VMn3In2C2 (P3m1)

VMn3In2C2 was derived from VMn3Ga2C2 (P3m1) by replacing Ga by In.

How was it computed?
Structure relaxed by r2SCAN in a DFT program. Relaxed separately: PBEsol and the machine-learned potential PET-OMat-S.

Computing times, on virtual CPUs of a shared AMD EPYC server
Method | k-points | One run
r2SCAN | 14×14×3 | 2.8 min on 1 CPU
PBEsol | 14×14×3 | 1.9 min on 1 CPU
r2SCAN (second run) | 14×14×3 | 2.5 min on 1 CPU
PET-OMat-S | n/a | under 1 s on 1 CPU
PBEsol+DMFT (w2dynamics) | 16×16×4 | not given
One run is the wall time to compute the 8-atom cell from scratch, at fixed geometry with those k-points, plus any analysis of its bands, orbitals and charges, which differs between methods. DMFT's k-points and times are for primitive cells, which can have fewer atoms, and one run covers its bands and all the iterations of its loop.

r2SCAN tends to overstate a metal's moments. The formation energy's elemental references include diamond-cubic C and antiferromagnetic fcc Mn. The density of states is a broadened average over interpolated bands, and can be 20% or more from the value at the Fermi level itself. The spins were started parallel, and another order may lie lower.

Where are the atoms?
data_VMn3In2C2
_symmetry_space_group_name_H-M 'P3m1'
_symmetry_Int_Tables_number 156
_cell_length_a 3.031
_cell_length_b 3.031
_cell_length_c 13.208
_cell_angle_alpha 90
_cell_angle_beta 90
_cell_angle_gamma 120
loop_
_atom_site_label
_atom_site_fract_x
_atom_site_fract_y
_atom_site_fract_z
C1 0.6667 0.3333 0.4169
C2 0.6667 0.3333 0.9174
V1 0 0 0.9921
Mn1 0 0 0.3421
Mn2 0.3333 0.6667 0.4918
Mn3 0.3333 0.6667 0.8382
In1 0 0 0.6652
In2 0.3333 0.6667 0.1678

What does the calculation predict?
Property | r2SCAN | PBEsol | PET-OMat-S
Formation energy (eV/atom) | −0.190 | −0.144 | −0.125
Spin moment per atom (μB) | 0.99 | 0.67 | n/a
Volume per atom (Å³) | 13.14 | 12.38 | 12.86
Bulk modulus (GPa) | n/a | 155 | 122
Density of states at E_F (states/eV per atom) | 0.33 | 0.70 | n/a
Shear modulus (GPa) | n/a | 92 | 80

It has no band gap in r2SCAN, and the states at the Fermi level are mainly Mn d and V d. The hybrid HSE06 in a DFT program has no result, as its electronic state failed the program's own checks. Dynamical mean-field theory (PBEsol+DMFT in w2dynamics; U = 6 eV and J = 0.76 eV on Mn d; U = 4.9 eV and J = 0.64 eV on V d) describes the paramagnet at 600 K. Such results depend on U and J. The paramagnet is a bad metal, in which d electrons of Mn scatter too strongly to form quasiparticles, so it has no mass enhancement. It has unscreened d moments of up to 2.0 μB.

What is known of its stability?
At 0 K, r2SCAN finds no imaginary vibration at the zone centre.